Relaxed structures: GaAlP2

In GaAlP2, one Al atom in 7 was replaced by Ge, Cd or In. All runs used one cell of 28 atoms, in which the atoms and the lattice relaxed.

Ge substituting for Al in GaAlP2 (R3m), 1 in 7, relaxed in PBEsol:
{"group": "R3", "cell": {"a": 10.118, "c": 19.363}, "sites": [["Al", "9b", 0.0457, 0.2377, 0.3878], ["Al", "9b", 0.1453, 0.7164, 0.7217], ["Ga", "3a", 0, 0, 0.8542], ["Ga", "9b", 0.0471, 0.2372, 0.5159], ["Ga", "9b", 0.1416, 0.7114, 0.8501], ["Ge", "3a", 0, 0, 0.7248], ["P", "3a", 0, 0, 0.2284], ["P", "3a", 0, 0, 0.3428], ["P", "9b", 0.0489, 0.241, 0.8937], ["P", "9b", 0.0497, 0.238, 0.0086], ["P", "9b", 0.1444, 0.7135, 0.2286], ["P", "9b", 0.1447, 0.7137, 0.3436]]}

Cd substituting for Al in GaAlP2 (R3m), 1 in 7, relaxed in PBEsol:
{"group": "R3", "cell": {"a": 10.163, "c": 19.504}, "sites": [["Al", "9b", 0.0489, 0.2374, 0.3877], ["Al", "9b", 0.1411, 0.7119, 0.7199], ["Cd", "3a", 0, 0, 0.7252], ["Ga", "3a", 0, 0, 0.8543], ["Ga", "9b", 0.0488, 0.2385, 0.517], ["Ga", "9b", 0.1445, 0.7165, 0.8489], ["P", "3a", 0, 0, 0.2288], ["P", "3a", 0, 0, 0.3421], ["P", "9b", 0.0452, 0.239, 0.0103], ["P", "9b", 0.0474, 0.2386, 0.8973], ["P", "9b", 0.136, 0.7163, 0.3405], ["P", "9b", 0.1413, 0.7157, 0.2284]]}

In substituting for Al in GaAlP2 (R3m), 1 in 7, relaxed in PBEsol:
{"group": "R3", "cell": {"a": 10.204, "c": 19.421}, "sites": [["Al", "9b", 0.0449, 0.8086, 0.9467], ["Al", "9b", 0.1442, 0.4309, 0.2794], ["Ga", "3a", 0, 0, 0.1414], ["Ga", "9b", 0.0482, 0.8102, 0.8172], ["Ga", "9b", 0.1438, 0.4285, 0.1497], ["In", "3a", 0, 0, 0.274], ["P", "3a", 0, 0, 0.6578], ["P", "3a", 0, 0, 0.7722], ["P", "9b", 0.0487, 0.8088, 0.4394], ["P", "9b", 0.0504, 0.8016, 0.3258], ["P", "9b", 0.1401, 0.4284, 0.6563], ["P", "9b", 0.1411, 0.4265, 0.7703]]}
